Crystal record: Cd2BiSbO4Cl2 (Amm2)

This crystal was modelled from PbSbO2Cl (Cmcm) by replacing 50% of the Sb by Bi in an ordered pattern, then replacing Pb by Cd.

Method
Our DFT code relaxed the cell in PBE, with our DFT code's soft PAW datasets, plane waves to 420 eV, Gaussian smearing of 0.02 eV. That geometry also served for the hybrid HSE06@PBE (GPAW). A copy was also relaxed with the machine-learned potential SevenNet-l3i5.

Computing times, on virtual CPUs of a shared Intel Xeon (Granite Rapids) server
Method | k-points | One run
PBE (our DFT code) | 5×5×5 | 47 s on 1 CPU
HSE06@PBE (GPAW) | 3×3×3 | not given
SevenNet-l3i5 | n/a | under 1 s on 1 CPU
One run is the wall time to compute the 10-atom cell from scratch, at fixed geometry with those k-points, plus any analysis of its bands, orbitals and charges, which differs between methods.

A machine-learned potential finds that this structure, once disturbed, distorts and gains at least 48 meV per atom. The HSE06@PBE k-mesh misses a band edge, which was reached by a step of 0.17 eV along the PBE bands. Spin-orbit coupling is left out of the properties listed below, though the crystal holds Bi. In PBE, the valence edge lies off the points of symmetry and was only roughly located, which at times puts the hole mass 10% or more off.

Properties
Band gap (eV): PBE gives 1.66, HSE06@PBE gives 2.61
Formation energy (eV/atom): PBE gives −1.137, SevenNet-l3i5 gives −1.166
Volume per atom (Å³): PBE gives 18.63, SevenNet-l3i5 gives 18.46
Harmonic-mean electron mass (m_e): PBE gives 0.466
Harmonic-mean hole mass (m_e): PBE gives 2.14
Highest TO phonon at Γ (cm⁻¹): PBE gives 572, SevenNet-l3i5 gives 566

In PBE the gap is indirect; the valence edge is mainly O p and Cl p.

Stability
At 0 K, PBE finds it unstable, with imaginary vibration at the zone centre (down to 69i cm⁻¹).

Structure
Orthorhombic, Amm2 (No. 38), with a = 5.459 Å, b = 5.658 Å, c = 12.059 Å
O 8f (0.244, 0.232, 0.0008)
Cl 2a (0, 0, 0.7471), 2b (1/2, 0, 0.2769)
Bi 2b (1/2, 0, 0.9019)
Sb 2a (0, 0, 0.0842)
Cd 2b (1/2, 0, 0.5797), 2a (0, 0, 0.4071)